Relaxed structures: BaSrFeBiO6

In BaSrFeBiO6 at 4 GPa, every Ba atom was replaced by Ca or Pb. Each began in the structure of BaSrFeBiO6, and the atoms and the lattice relaxed at 4 GPa within its symmetry.

CaSrFeBiO6 (F-43m), at 4 GPa, spin-polarized, relaxed in PBEsol:
{"group": "F-43m", "cell": {"a": 7.98}, "sites": [["Bi", "4a", 0, 0, 0], ["Ca", "4c", 0.25, 0.25, 0.25], ["Fe", "4b", 0, 0, 0.5], ["O", "24f", 0, 0, 0.2692], ["Sr", "4d", 0.25, 0.25, 0.75]]}

PbSrFeBiO6 (F-43m), at 4 GPa, spin-polarized, relaxed in PBEsol:
{"group": "F-43m", "cell": {"a": 8.045}, "sites": [["Bi", "4a", 0, 0, 0], ["Fe", "4b", 0, 0, 0.5], ["O", "24f", 0, 0, 0.2709], ["Pb", "4d", 0.25, 0.25, 0.75], ["Sr", "4c", 0.25, 0.25, 0.25]]}
